Relaxed structures: TaSe2

In TaSe2, every Se atom was replaced by S or Te. Each began in the structure of TaSe2, and the atoms and the lattice relaxed within its symmetry.

TaS2 (P63/mmc), relaxed in PBE+D3(BJ) (VASP):
{"group": "P6_3/mmc", "cell": {"a": 3.316, "c": 23.163}, "sites": [["S", "4f", "1/3", "2/3", 0.0668], ["S", "4f", "1/3", "2/3", 0.6828], ["Ta", "2a", 0, 0, 0], ["Ta", "2b", 0, 0, 0.25]]}

TaTe2 (P63/mmc), relaxed in PBE+D3(BJ) (VASP):
{"group": "P6_3/mmc", "cell": {"a": 3.649, "c": 26.304}, "sites": [["Ta", "2a", 0, 0, 0], ["Ta", "2b", 0, 0, 0.25], ["Te", "4f", "1/3", "2/3", 0.0696], ["Te", "4f", "1/3", "2/3", 0.6809]]}

TaS2 (P63/mmc), held on the lattice of TaSe2, relaxed in PBE+D3(BJ) (VASP):
{"group": "P6_3/mmc", "cell": {"a": 3.43, "c": 24.609}, "sites": [["S", "4f", "1/3", "2/3", 0.0613], ["S", "4f", "1/3", "2/3", 0.6878], ["Ta", "2a", 0, 0, 0], ["Ta", "2b", 0, 0, 0.25]]}
